AgCd2BSe4 (I-4)

This crystal was built from AgHg2BSe4 (I-4) by replacing Hg by Cd.

The geometry is from r2SCAN (VASP, 520 eV cutoff) under symmetry constraints. Single-point runs followed with the hybrid HSE06 (PySCF). Values from PBEsol (VASP) and the machine-learned potential PET-MAD-S 1.6 follow a separate relaxation.

Computing times, on virtual CPUs of a shared Intel Xeon server
Method | k-points | One run
r2SCAN (VASP) | 6×6×6 | not given
PBEsol (VASP) | 6×6×6 | not given
revTPSS (VASP) | 6×6×6 | not given
TASK (VASP) | 6×6×6 | not given
HSE06 (PySCF) | 3×3×3 | 65 min on 1 CPU
r2SCANh (VASP) | 3×3×3 | not given
PET-MAD-S 1.6 | n/a | under 1 s on 1 CPU
One run is the wall time to compute the 8-atom cell from scratch, at fixed geometry with those k-points, plus any analysis of its bands, orbitals and charges, which differs between methods. Semilocal runs correct the energies, forces and stresses of r2SCANh (VASP) for a coarse k-mesh, and a single run's time leaves them out.

Tetragonal, I-4 (No. 82), with a = 5.779 Å, c = 11.441 Å
B 2c (0, 1/2, 1/4)
Se 8g (0.203, 0.292, 0.1419)
Ag 2a (0, 0, 0)
Cd 2b (0, 0, 1/2), 2d (1/2, 0, 1/4)

Cd has 4 Se at 2.65 to 2.71 Å; Ag has 4 Se at 2.62 Å; B has 4 Se at 2.08 Å.

Property | r2SCAN | HSE06 | PBEsol | PET-MAD-S 1.6
Band gap (eV) | 0.91 | 1.19 | 0.49 | n/a
Formation energy (eV/atom) | −0.409 | n/a | −0.286 | −0.426
Volume per atom (Å³) | 23.88 | n/a | 23.27 | 23.80
Bulk modulus (GPa) | 63 | n/a | 65 | 60
Harmonic-mean electron mass (m_e) | 0.105 | n/a | 0.068 | n/a
Harmonic-mean hole mass (m_e) | 0.25 | n/a | 0.16 | n/a
Shear modulus (GPa) | 20 | n/a | 20 | 21
Debye temperature from elasticity (K) | 218 | n/a | 218 | 223

In r2SCAN the gap is direct; the valence edge is mainly Se p and Ag d; the conduction edge is mainly Se s and Cd s. TASK in the program VASP disagrees on the band gap, giving 1.60 eV. The hybrid r2SCANh in the program VASP disagrees on the band gap, giving 1.49 eV.

At 0 K, PBEsol finds no imaginary vibration at the zone centre.